Hf3Ta2NbC6 (C2/m)

The starting structure is that of HfTaC2 (R-3m), with 1/3 of the Ta replaced by Nb in one ordered arrangement.

VASP relaxed the cell in PBE, with PBE PAW potentials (C, Nb_sv, Hf_pv, Ta_pv), a 520 eV cutoff, Gaussian smearing of 0.1 eV. A copy was also relaxed with the machine-learned potential PET-MAD-S 1.6.

Computing times, on virtual CPUs of a shared server
Method | k-points | One run
PBE (VASP) | 9×6×9 | 3.3 min on 8 CPUs
PET-MAD-S 1.6 | n/a | under 1 s on 1 CPU
One run is the wall time to compute the 12-atom cell from scratch, at fixed geometry with those k-points, plus any analysis of its bands, orbitals and charges, which differs between methods.

The density of states is a broadened average over interpolated bands, and can be 20% or more from the value at the Fermi level itself. The formation energy's elemental references include diamond-cubic C.

Monoclinic, C2/m (No. 12), with a = 16.724 Å, b = 3.216 Å, c = 5.594 Å, β = 109.4°
C 4i (0.0831, 0, 0.743), 4i (0.2512, 0, 0.260), 4i (0.5847, 0, 0.258)
Nb 2d (0, 1/2, 1/2)
Hf 4i (0.6666, 0, 0.000), 2a (0, 0, 0)
Ta 4i (0.1660, 0, 0.500)

At 0 K, PET-MAD-S 1.6 finds no imaginary vibration in a supercell of 24 atoms.

Property | PBE | PET-MAD-S 1.6
Formation energy (eV/atom) | −0.862 | −0.947
Volume per atom (Å³) | 11.82 | 11.72
Bulk modulus (GPa) | n/a | 242
Density of states within 0.4 eV of E_F (states/eV per atom) | 0.28 | n/a

It has no band gap in PBE, and the states at the Fermi level are mainly Ta d, C p and Hf d.